Relaxed structures: NiSi2

In NiSi2, every Si atom was replaced by Al or Ge. Each began in the structure of NiSi2, and the atoms and the lattice relaxed within its symmetry.

NiSi2 (Pnnm), relaxed in MS-PBEl (VASP):
{"group": "Pnnm", "cell": {"a": 5.528, "b": 5.573, "c": 2.601}, "sites": [["Ni", "2a", 0, 0, 0], ["Si", "4g", 0.1776, 0.3792, 0]]}

NiSi2 (Pnnm), relaxed in LDA (CP2K):
{"group": "Pnnm", "cell": {"a": 5.465, "b": 5.511, "c": 2.58}, "sites": [["Ni", "2a", 0, 0, 0], ["Si", "4g", 0.1787, 0.3783, 0]]}

NiAl2 (Immm), relaxed in r2SCAN (our DFT code):
{"group": "Immm", "cell": {"a": 3.115, "b": 4.224, "c": 6.503}, "sites": [["Al", "4j", 0, 0.5, 0.2052], ["Ni", "2a", 0, 0, 0]]}

NiAl2 (Immm), relaxed in PBEsol (our DFT code):
{"group": "Immm", "cell": {"a": 3.076, "b": 4.235, "c": 6.513}, "sites": [["Al", "4j", 0, 0.5, 0.2038], ["Ni", "2a", 0, 0, 0]]}

NiAl2 (Immm), relaxed in MS-PBEl (VASP):
{"group": "Immm", "cell": {"a": 3.069, "b": 4.277, "c": 6.542}, "sites": [["Al", "4j", 0, 0.5, 0.2028], ["Ni", "2a", 0, 0, 0]]}

NiAl2 (Immm), relaxed in r2SCAN+rVV10 (our DFT code):
{"group": "Immm", "cell": {"a": 3.084, "b": 4.225, "c": 6.515}, "sites": [["Al", "4j", 0, 0.5, 0.2044], ["Ni", "2a", 0, 0, 0]]}

NiAl2 (Immm), relaxed in HSE06 (our DFT code):
{"group": "Immm", "cell": {"a": 3.133, "b": 4.231, "c": 6.476}, "sites": [["Al", "4j", 0, 0.5, 0.206], ["Ni", "2a", 0, 0, 0]]}

NiAl2 (Immm), relaxed in LDA (CP2K):
{"group": "Immm", "cell": {"a": 3.02, "b": 4.176, "c": 6.437}, "sites": [["Al", "4j", 0, 0.5, 0.2034], ["Ni", "2a", 0, 0, 0]]}

NiGe2 (Pnnm), relaxed in MS-PBEl (VASP):
{"group": "Pnnm", "cell": {"a": 5.683, "b": 5.787, "c": 2.759}, "sites": [["Ge", "4g", 0.1827, 0.3705, 0], ["Ni", "2a", 0, 0, 0]]}

NiGe2 (Pnnm), relaxed in LDA (CP2K):
{"group": "Pnnm", "cell": {"a": 5.606, "b": 5.681, "c": 2.75}, "sites": [["Ge", "4g", 0.1842, 0.375, 0], ["Ni", "2a", 0, 0, 0]]}

NiAl2 (Pnnm), held on the lattice of NiSi2, relaxed in r2SCAN (our DFT code):
{"group": "Pnnm", "cell": {"a": 5.534, "b": 5.602, "c": 2.605}, "sites": [["Al", "4g", 0.1992, 0.3465, 0], ["Ni", "2a", 0, 0, 0]]}

NiAl2 (Pnnm), held on the lattice of NiSi2, relaxed in PBEsol (our DFT code):
{"group": "Pnnm", "cell": {"a": 5.523, "b": 5.552, "c": 2.6}, "sites": [["Al", "4g", 0.1958, 0.3516, 0], ["Ni", "2a", 0, 0, 0]]}

NiAl2 (Pnnm), held on the lattice of NiSi2, relaxed in MS-PBEl (VASP):
{"group": "Pnnm", "cell": {"a": 5.528, "b": 5.574, "c": 2.6}, "sites": [["Al", "4g", 0.1961, 0.3501, 0], ["Ni", "2a", 0, 0, 0]]}

NiAl2 (Pnnm), held on the lattice of NiSi2, relaxed in r2SCAN+rVV10 (our DFT code):
{"group": "Pnnm", "cell": {"a": 5.527, "b": 5.588, "c": 2.599}, "sites": [["Al", "4g", 0.1984, 0.3472, 0], ["Ni", "2a", 0, 0, 0]]}

NiAl2 (Pnnm), held on the lattice of NiSi2, relaxed in HSE06 (our DFT code):
{"group": "Pnnm", "cell": {"a": 5.501, "b": 5.543, "c": 2.623}, "sites": [["Al", "4g", 0.1484, 0.6995, 0.5], ["Ni", "2a", 0, 0, 0]]}

NiAl2 (Pnnm), held on the lattice of NiSi2, relaxed in LDA (CP2K):
{"group": "Pnnm", "cell": {"a": 5.464, "b": 5.511, "c": 2.58}, "sites": [["Al", "4g", 0.1962, 0.3515, 0], ["Ni", "2a", 0, 0, 0]]}
